Orthorhombic Pd6AlBi from first principles

Pd6AlBi was modelled from Pd6AlSb (P4/mmm) by rearranging the Al and Sb atoms into a pattern of space group Amm2, then replacing Sb by Bi.

Our DFT code relaxed the cell in r2SCAN, with our DFT code's soft PAW datasets, plane waves to 500 eV, Gaussian smearing of 0.1 eV. That geometry also served for the hybrid HSE06 (our DFT code). A copy was also relaxed with PBEsol (our DFT code) and the machine-learned potential PET-OMat-S.

Computing times, on virtual CPUs of a shared AMD EPYC server
Method | k-points | One run
r2SCAN (our DFT code) | 6×4×6 | 4.3 min on 6 CPUs
r2SCAN (VASP) | 6×4×6 | not given
PBEsol (our DFT code) | 6×4×6 | 3.8 min on 2 CPUs
OFR2 (VASP) | 6×4×6 | not given
r2SCAN+SOC (our DFT code) | 6×4×6 | 5.2 min on 8 CPUs
HSE06 (our DFT code) | 6×4×6 | 4.1 min on 16 CPUs
PET-OMat-S | n/a | under 1 s on 1 CPU
One run is the wall time to compute the 24-atom cell from scratch, at fixed geometry with those k-points, plus any analysis of its bands, orbitals and charges, which differs between methods.

HSE06 tends to make a metal's bands too wide and its moments too large, so a GGA is often nearer to measurement. The density of states is a broadened average over interpolated bands, and can be 20% or more from the value at the Fermi level itself.

data_Pd6AlBi
_symmetry_space_group_name_H-M 'Amm2'
_symmetry_Int_Tables_number 38
_cell_length_a 7.892
_cell_length_b 5.662
_cell_length_c 17.025
_cell_angle_alpha 90
_cell_angle_beta 90
_cell_angle_gamma 90
loop_
_atom_site_label
_atom_site_fract_x
_atom_site_fract_y
_atom_site_fract_z
Al1 0 0 0.4988
Al2 0 0 0.84
Bi1 0 0 0.1603
Pd1 0 0 0.9956
Pd2 0 0 0.341
Pd3 0 0 0.661
Pd4 0.5 0 0.9989
Pd5 0.5 0 0.3385
Pd6 0.5 0 0.6641
Pd7 0.2441 0.2449 0.4189
Pd8 0.2337 0.2567 0.2536
Pd9 0.2537 0.2615 0.0778
Al3 0.5 0 0.4969
Bi2 0.5 0 0.8346
Bi3 0.5 0 0.1689

Method | Formation energy (eV/atom) | Volume per atom (Å³) | Density of states within 0.4 eV of E_F (states/eV per atom)
r2SCAN | −0.441 | 15.85 | 0.42
HSE06 | n/a | n/a | 0.25
PBEsol | −0.460 | 15.51 | 0.45
PET-OMat-S | −0.443 | 16.26 | n/a

It has no band gap in r2SCAN, and the states at the Fermi level are mainly Pd d. It has none in HSE06 either.

At 0 K, PET-OMat-S finds a vibration that is very soft or unstable.